Relaxed structures: HfTiSi4

One point defect at a time was put into HfTiSi4: O interstitial; C interstitial. The perfect cell has 36 atoms. Its lattice was held, and the atoms relaxed.

A neutral O interstitial in HfTiSi4 (F222), 36-atom cell, relaxed in PBEsol:
37
Lattice="0 8.3759 0 7.3359 0 4.3415 7.3359 0 -4.3415" pbc="T T T"
Si 7.382 7.055 -4.307
O 4.656 1.29 -2.532
Si 8.599 0.765 -2.169
Ti 6.255 2.183 -2.16
Si 8.694 3.476 -2.184
Si 6.173 4.96 -2.156
Ti 3.714 6.311 -2.157
Ti 8.631 6.298 -2.156
Ti 11.069 2.136 -2.128
Si 3.652 3.573 -2.121
Si 6.23 7.427 -2.131
Si 11.061 7.655 -2.124
Si 9.725 1.439 -0.076
Si 12.305 3.046 -0.084
Hf 7.364 0.028 0.007
Si 0.074 1.379 0.004
Si 2.542 2.805 -0.001
Si 7.42 2.871 0.01
Hf 0.067 4.204 0.017
Hf 4.955 4.198 0.006
Hf 9.858 4.215 0.019
Si 2.507 5.539 0.011
Si 7.387 5.558 0.009
Si 12.295 5.596 0.022
Si 4.923 7.105 0.004
Si 9.811 7.052 0.023
Hf 2.484 8.375 0.03
Hf 12.297 0.063 0.068
Si 4.964 1.359 0.122
Si 10.53 0.503 1.988
Si 6.163 0.806 2.206
Ti 8.578 2.135 2.183
Si 6.204 3.442 2.156
Si 3.74 5.018 2.173
Si 8.602 4.976 2.181
Ti 6.156 6.315 2.176
Si 8.466 7.517 2.219

A neutral C interstitial in HfTiSi4 (F222), 36-atom cell, relaxed in PBEsol:
{"group": "C2", "cell": {"a": 14.672, "b": 8.683, "c": 8.376, "beta": 90.0}, "sites": [["C", "2b", 0, 0.3845, 0.5], ["Hf", "2a", 0, 0.4987, 0], ["Hf", "2b", 0, 0.991, 0.5], ["Hf", "4c", 0.1624, 0.4936, 0.5019], ["Hf", "4c", 0.1663, 0.9985, 0.9975], ["Si", "4c", 0.0009, 0.9984, 0.1593], ["Si", "4c", 0.0062, 0.5232, 0.3203], ["Si", "4c", 0.083, 0.2499, 0.9051], ["Si", "4c", 0.0843, 0.7493, 0.0911], ["Si", "4c", 0.087, 0.7508, 0.4121], ["Si", "4c", 0.0885, 0.2296, 0.5996], ["Si", "4c", 0.1671, 0.5, 0.8415], ["Si", "4c", 0.1672, 0.9977, 0.3382], ["Si", "4c", 0.1677, 0.4976, 0.1623], ["Si", "4c", 0.1719, 0.9887, 0.6594], ["Si", "4c", 0.2482, 0.2487, 0.0926], ["Si", "4c", 0.2487, 0.2432, 0.41], ["Ti", "4c", 0.0805, 0.2507, 0.2603], ["Ti", "4c", 0.0848, 0.751, 0.7514], ["Ti", "4c", 0.2485, 0.2485, 0.7503]]}
